Computed properties of PtAu2Fe4 (Cmmm)

This crystal was derived from PtAu2Cu4 (Cmmm) by replacing Cu by Fe.

Method
PBEsol: plane-wave DFT (VASP), gave the structure
MACE-MPA-0: machine-learned potential, relaxed for itself

Computing times, on virtual CPUs of a shared Intel Xeon server
Method | k-points | One run
PBEsol (VASP) | 14×11×11 | not given
MACE-MPA-0 | n/a | under 1 s on 1 CPU
PBEsol+DMFT (w2dynamics) | 12×12×12 | 8.6 min on 16 CPUs
One run is the wall time to compute the 7-atom cell from scratch, at fixed geometry with those k-points, plus any analysis of its bands, orbitals and charges, which differs between methods. DMFT's k-points and times are for primitive cells, which can have fewer atoms, and one run covers its bands and all the iterations of its loop.

The cell's proportions changed by 37% as it relaxed. A machine-learned potential finds that this structure, once disturbed, distorts and gains at least 22 meV per atom. The density of states is a broadened average over interpolated bands, and can be 20% or more from the value at the Fermi level itself. Bulk PtAu2Fe4 was computed with parallel spins. At its relaxed geometry under PBEsol, one antiparallel start ends about 265 meV per magnetic atom higher, and no other order was tried.

Properties
Method | Formation energy (eV/atom) | Spin moment per atom (μB) | Volume per atom (Å³) | Density of states at E_F (states/eV per atom)
PBEsol | 0.068 | 1.62 | 13.90 | 0.84
MACE-MPA-0 | 0.035 | n/a | 14.71 | n/a

It has no band gap in PBEsol, and the states at the Fermi level are mainly Fe d. Dynamical mean-field theory (PBEsol+DMFT in w2dynamics; U = 6.6 eV and J = 0.82 eV on Fe d) describes the paramagnet at 600 K. Such results depend on U and J. The paramagnet is a bad metal, in which d electrons of Fe scatter too strongly to form quasiparticles, so it has no mass enhancement. It has unscreened d moments of up to 2.3 μB.

Stability
At 0 K, MACE-MPA-0 finds it unstable against strain. In PBEsol it is unstable against its elements.

Structure
The crystal is orthorhombic (Cmmm). Its primitive cell in fractional coordinates:
a, b, c = 2.855, 2.9, 11.839 Å; α, β, γ = 82.96°, 90°, 90°
Fe 0 0.8754 0.2493
Fe 0 0.1246 0.7507
Fe 0.5 0.57 0.8599
Fe 0.5 0.43 0.1401
Pt 0 0 0
Au 0.5 0.6991 0.6017
Au 0.5 0.3009 0.3983